Relaxed structures: Ag

Biaxial strain was applied to pure Ag in the (0001) plane. Positive strain is tensile. The atoms and the rest of the lattice relaxed, so that the only stress is the imposed one.

Ag (P63/mmc), -1.2% biaxial strain in the (0001) plane, relaxed in PBEsol (GPAW):
{"group": "P6_3/mmc", "cell": {"a": 2.837, "c": 9.43}, "sites": [["Ag", "2a", 0, 0, 0], ["Ag", "2c", "1/3", "2/3", 0.25]]}

Ag (P63/mmc), +1.2% biaxial strain in the (0001) plane, relaxed in PBEsol (GPAW):
{"group": "P6_3/mmc", "cell": {"a": 2.906, "c": 9.243}, "sites": [["Ag", "2a", 0, 0, 0], ["Ag", "2c", "1/3", "2/3", 0.25]]}

Ag (P63/mmc), +2.4% biaxial strain in the (0001) plane, relaxed in PBEsol (GPAW):
{"group": "P6_3/mmc", "cell": {"a": 2.94, "c": 9.158}, "sites": [["Ag", "2a", 0, 0, 0], ["Ag", "2c", "1/3", "2/3", 0.25]]}

Ag (P63/mmc), +2.4% biaxial strain in the (0001) plane, other dimensions held, relaxed in PBEsol (GPAW):
{"group": "P6_3/mmc", "cell": {"a": 2.94, "c": 9.337}, "sites": [["Ag", "2a", 0, 0, 0], ["Ag", "2c", "1/3", "2/3", 0.25]]}
